Crystal record: Ga2MoO6 (P42/mnm)

Ga2MoO6 was derived from Ga2WO6 (P42/mnm) by replacing W by Mo.

Method
The geometry is from PBE (VASP, 520 eV cutoff) under symmetry constraints. Single-point runs followed with the hybrid PBE0@PBE (GPAW). Values from the machine-learned potential MACE-MPA-0 follow a separate relaxation.

Computing times, on virtual CPUs of a shared server
Method | k-points | One run
PBE (VASP) | 7×7×4 | not given
PBE0@PBE (GPAW) | 4×4×2 | 4.7 min on 8 CPUs
MACE-MPA-0 | n/a | under 1 s on 1 CPU
One run is the wall time to compute the 18-atom cell from scratch, at fixed geometry with those k-points, plus any analysis of its bands, orbitals and charges, which differs between methods.

Structure
Tetragonal, P42/mnm (No. 136), with a = 4.647 Å, c = 8.956 Å
O 8j (0.305, 0.305, 0.159), 4g (0.202, 0.798, 0)
Ga 4e (0, 0, 0.163)
Mo 2b (0, 0, 1/2)

Ga has 6 O at 1.97 to 2.04 Å; Mo has 6 O at 1.92 to 1.96 Å.

Properties
Property | Method and value
Band gap (eV) | PBE gives 0.60, PBE0@PBE gives 3.19
Formation energy (eV/atom) | PBE gives −1.807
Volume per atom (Å³) | PBE gives 10.74, MACE-MPA-0 gives 10.78
Bulk modulus (GPa) | MACE-MPA-0 gives 179
Harmonic-mean electron mass (m_e) | PBE gives 0.618
Harmonic-mean hole mass (m_e) | PBE gives 1.82

In PBE the gap is direct; the valence edge is mainly O p; the conduction edge is mainly Mo d.

Stability
At 0 K, MACE-MPA-0 finds no imaginary vibration in a supercell of 72 atoms.